Relaxed structures: CdF2

Biaxial strain was applied to CdF2 in the (001) plane. Positive strain is tensile. The atoms and the rest of the lattice relaxed, so that the only stress is the imposed one.

CdF2 (P42/mnm), -2.4% biaxial strain in the (001) plane, relaxed in PBEsol (VASP):
{"group": "P4_2/mnm", "cell": {"a": 4.997, "c": 3.603}, "sites": [["Cd", "2a", 0, 0, 0], ["F", "4f", 0.1907, 0.8093, 0.5]]}

CdF2 (P42/mnm), -1.2% biaxial strain in the (001) plane, relaxed in PBEsol (VASP):
{"group": "P4_2/mnm", "cell": {"a": 5.059, "c": 3.559}, "sites": [["Cd", "2a", 0, 0, 0], ["F", "4f", 0.1919, 0.8081, 0.5]]}

CdF2 (P42/mnm), +1.2% biaxial strain in the (001) plane, relaxed in PBEsol (VASP):
{"group": "P4_2/mnm", "cell": {"a": 5.182, "c": 3.475}, "sites": [["Cd", "2a", 0, 0, 0], ["F", "4f", 0.194, 0.806, 0.5]]}

CdF2 (P42/mnm), +2.4% biaxial strain in the (001) plane, relaxed in PBEsol (VASP):
{"group": "P4_2/mnm", "cell": {"a": 5.243, "c": 3.436}, "sites": [["Cd", "2a", 0, 0, 0], ["F", "4f", 0.1948, 0.8052, 0.5]]}

CdF2 (P42/mnm), +2.4% biaxial strain in the (001) plane, other dimensions held, relaxed in PBEsol (VASP):
{"group": "P4_2/mnm", "cell": {"a": 5.243, "c": 3.516}, "sites": [["Cd", "2a", 0, 0, 0], ["F", "4f", 0.1926, 0.8074, 0.5]]}
